Relaxed structures: PbGe4S2Se3

In PbGe4S2Se3, every Pb atom was replaced by Cu or Pt. Each began in the structure of PbGe4S2Se3, and the atoms and the lattice relaxed within its symmetry.

PbGe4S2Se3 (R3m), relaxed in HSEsol:
{"group": "R3m", "cell": {"a": 3.91, "c": 50.583}, "sites": [["Ge", "3a", 0, 0, 0.005], ["Ge", "3a", 0, 0, 0.1974], ["Ge", "3a", 0, 0, 0.4043], ["Ge", "3a", 0, 0, 0.8034], ["Pb", "3a", 0, 0, 0.6047], ["S", "3a", 0, 0, 0.3024], ["S", "3a", 0, 0, 0.4943], ["Se", "3a", 0, 0, 0.0982], ["Se", "3a", 0, 0, 0.699], ["Se", "3a", 0, 0, 0.8912]]}

CuGe4S2Se3 (R3m), relaxed in r2SCAN (doubtful: it relaxed to a cell whose proportions differ from the given one's by over 8%):
{"group": "R3m", "cell": {"a": 3.763, "c": 54.973}, "sites": [["Cu", "3a", 0, 0, 0.6194], ["Ge", "3a", 0, 0, 0.206], ["Ge", "3a", 0, 0, 0.4016], ["Ge", "3a", 0, 0, 0.8052], ["Ge", "3a", 0, 0, 0.9994], ["S", "3a", 0, 0, 0.2906], ["S", "3a", 0, 0, 0.4943], ["Se", "3a", 0, 0, 0.0938], ["Se", "3a", 0, 0, 0.6922], ["Se", "3a", 0, 0, 0.8975]]}

CuGe4S2Se3 (R3m), relaxed in HSE06:
{"group": "R3m", "cell": {"a": 3.782, "c": 53.283}, "sites": [["Cu", "3a", 0, 0, 0.3789], ["Ge", "3a", 0, 0, 0.0007], ["Ge", "3a", 0, 0, 0.196], ["Ge", "3a", 0, 0, 0.5988], ["Ge", "3a", 0, 0, 0.7966], ["S", "3a", 0, 0, 0.5061], ["S", "3a", 0, 0, 0.7061], ["Se", "3a", 0, 0, 0.1047], ["Se", "3a", 0, 0, 0.3065], ["Se", "3a", 0, 0, 0.9055]]}

PtGe4S2Se3 (R3m), unstable to distortion according to a learned potential, relaxed in r2SCAN:
{"group": "R3m", "cell": {"a": 3.869, "c": 45.985}, "sites": [["Ge", "3a", 0, 0, 0.2037], ["Ge", "3a", 0, 0, 0.3985], ["Ge", "3a", 0, 0, 0.8038], ["Ge", "3a", 0, 0, 0.9928], ["Pt", "3a", 0, 0, 0.6017], ["S", "3a", 0, 0, 0.2952], ["S", "3a", 0, 0, 0.5035], ["Se", "3a", 0, 0, 0.101], ["Se", "3a", 0, 0, 0.6954], ["Se", "3a", 0, 0, 0.9044]]}

PtGe4S2Se3 (R3m), unstable to distortion according to a learned potential, relaxed in HSEsol:
{"group": "R3m", "cell": {"a": 3.826, "c": 45.525}, "sites": [["Ge", "3a", 0, 0, 0.2034], ["Ge", "3a", 0, 0, 0.3966], ["Ge", "3a", 0, 0, 0.8028], ["Ge", "3a", 0, 0, 0.9907], ["Pt", "3a", 0, 0, 0.6006], ["S", "3a", 0, 0, 0.2952], ["S", "3a", 0, 0, 0.5063], ["Se", "3a", 0, 0, 0.1031], ["Se", "3a", 0, 0, 0.6964], ["Se", "3a", 0, 0, 0.9049]]}

PtGe4S2Se3 (R3m), unstable to distortion according to a learned potential, relaxed in HSE06:
{"group": "R3m", "cell": {"a": 3.848, "c": 47.002}, "sites": [["Ge", "3a", 0, 0, 0.0106], ["Ge", "3a", 0, 0, 0.198], ["Ge", "3a", 0, 0, 0.6046], ["Ge", "3a", 0, 0, 0.7967], ["Pt", "3a", 0, 0, 0.4008], ["S", "3a", 0, 0, 0.4918], ["S", "3a", 0, 0, 0.7048], ["Se", "3a", 0, 0, 0.0947], ["Se", "3a", 0, 0, 0.3026], ["Se", "3a", 0, 0, 0.8955]]}
